Monoclinic Ca4GeTe2S3 from first principles

Ca4GeTe2S3 was modelled from Ca4GeS5 (I4) by replacing 40% of the S by Te in an ordered pattern.

Method
HSE06: hybrid DFT (VASP), gave the structure
r2SCAN: meta-GGA DFT (VASP), relaxed for itself
PET-OMAD-S: machine-learned potential, relaxed for itself
TPSS: meta-GGA DFT (VASP), relaxed for itself

Computing times, on virtual CPUs of a shared Intel Xeon server
Method | k-points | One run
HSE06 (VASP) | 2×2×2 | not given
r2SCAN (VASP) | 5×5×5 | not given
TPSS (VASP) | 5×5×5 | not given
TASK (GPAW) | 5×5×5 | 17 min on 2 CPUs
PET-OMAD-S | n/a | under 1 s on 1 CPU
One run is the wall time to compute the 10-atom cell from scratch, at fixed geometry with those k-points, plus any analysis of its bands, orbitals and charges, which differs between methods. Semilocal runs correct the energies, forces and stresses of HSE06 (VASP) for a coarse k-mesh, and a single run's time leaves them out.

Spin-orbit coupling is left out of the properties listed below, though the crystal holds Te. The formation energy's elemental references include the S8 molecule. Optical values are for the mean permittivity over polarisations, from direct transitions, broadened by 0.1 eV or more, and lack excitons, local fields and phonons. They have a k-mesh of their own (8×8×8), which can leave them a few per cent off. For HSE06 they come from its own bands, often on a coarser mesh. The onset of absorption is not the band gap. In tests on known crystals, it was typically 23% too low in PBEsol and 8% too low in r2SCAN, but 9% too high with the hybrid HSE06. In tests on transparent crystals, the index at 589 nm was typically 11% too high in PBEsol and 6% too high in r2SCAN, and 3 or 4% off with the hybrid HSE06. In tests on known crystals, the index and extinction at 193 nm were typically 0.1 off, and at times 0.6. A method whose gap is too narrow can find absorption in a crystal that is really transparent at that wavelength. The HSE06 k-mesh is coarse, which can put its gap about 0.1 eV off.

Properties
Property | HSE06 | r2SCAN | PET-OMAD-S | TPSS
Band gap (eV) | 2.53 | 2.10 | n/a | 1.84
Formation energy (eV/atom) | −1.632 | −1.731 | −1.559 | −1.611
Volume per atom (Å³) | 26.72 | 26.78 | 25.60 | 26.58
Onset of strong absorption (10 per μm), in eV | 3.36 | 2.94 | n/a | n/a
Reflectance at 589 nm (%) | 20.5 | 23.6 | n/a | n/a
Refractive index at 589 nm | 2.66 | 2.89 | n/a | n/a
Extinction coefficient at 193 nm | 1.78 | 1.76 | n/a | n/a

In HSE06 the gap is indirect; the conduction edge is mainly Ca d.

Stability
At 0 K, PET-OMAD-S finds it unstable against strain. Its HSE06 energy of mixing from Ca4GeS5 and Ca4GeTe5 in the I4 structure is +62 meV/atom.

Structure
Monoclinic, C2 (No. 5), with a = 13.249 Å, b = 6.060 Å, c = 9.377 Å, β = 134.8°
S 2a (0, 0.943, 0), 4c (0.2952, 0.504, 0.196)
Te 4c (0.0979, 0.498, 0.397)
Ca 4c (0.2773, 0.001, 0.167), 4c (0.0873, 0.997, 0.400)
Ge 2a (0, 0.549, 0)

Ge has 3 S at 2.39 to 2.94 and 2 Te at 2.97 Å.